Relaxed structures: Hg8S3Se3Te2

One point defect at a time was put into Hg8S3Se3Te2: Se-on-S antisite (site 1 of 3); Hg vacancy (site 8 of 8). The perfect cell has 48 atoms. Its lattice was held, and the atoms relaxed.

A neutral Se-on-S antisite (site 1 of 3) in Hg8S3Se3Te2 (P3m1), 48-atom cell, relaxed in LDA:
{"group": "P31m", "cell": {"a": 7.411, "c": 28.127}, "sites": [["Hg", "1a", 0, 0, 0.1127], ["Hg", "1a", 0, 0, 0.6224], ["Hg", "2b", "1/3", "2/3", 0.1126], ["Hg", "2b", "1/3", "2/3", 0.6173], ["Hg", "3c", 0, 0.3333, 0.9994], ["Hg", "3c", 0, 0.3337, 0.2526], ["Hg", "3c", 0, 0.3342, 0.7595], ["Hg", "3c", 0, 0.3422, 0.5024], ["Hg", "3c", 0, 0.6671, 0.3778], ["Hg", "3c", 0, 0.6675, 0.8747], ["S", "1a", 0, 0, 0.0239], ["S", "2b", "1/3", "2/3", 0.0239], ["S", "2b", "1/3", "2/3", 0.5288], ["S", "3c", 0, 0.6676, 0.7848], ["Se", "1a", 0, 0, 0.5297], ["Se", "3c", 0, 0.3339, 0.9058], ["Se", "3c", 0, 0.3341, 0.409], ["Se", "3c", 0, 0.667, 0.2844], ["Te", "3c", 0, 0.3334, 0.1544], ["Te", "3c", 0, 0.3378, 0.6605]]}

A neutral Hg vacancy (site 8 of 8) in Hg8S3Se3Te2 (P3m1), 48-atom cell, relaxed in LDA:
{"group": "P31m", "cell": {"a": 7.411, "c": 28.127}, "sites": [["Hg", "1a", 0, 0, 0.2539], ["Hg", "1a", 0, 0, 0.7537], ["Hg", "1a", 0, 0, 0.9995], ["Hg", "2b", "1/3", "2/3", 0.2609], ["Hg", "2b", "1/3", "2/3", 0.504], ["Hg", "2b", "1/3", "2/3", 0.7554], ["Hg", "2b", "1/3", "2/3", 0.9981], ["Hg", "3c", 0, 0.309, 0.386], ["Hg", "3c", 0, 0.332, 0.8721], ["Hg", "3c", 0, 0.6608, 0.1142], ["Hg", "3c", 0, 0.6644, 0.609], ["S", "3c", 0, 0.3325, 0.7824], ["S", "3c", 0, 0.6638, 0.5233], ["S", "3c", 0, 0.6656, 0.0253], ["Se", "1a", 0, 0, 0.4273], ["Se", "1a", 0, 0, 0.9057], ["Se", "2b", "1/3", "2/3", 0.4077], ["Se", "2b", "1/3", "2/3", 0.9047], ["Se", "3c", 0, 0.3278, 0.2892], ["Te", "1a", 0, 0, 0.1549], ["Te", "1a", 0, 0, 0.6547], ["Te", "2b", "1/3", "2/3", 0.159], ["Te", "2b", "1/3", "2/3", 0.6563]]}
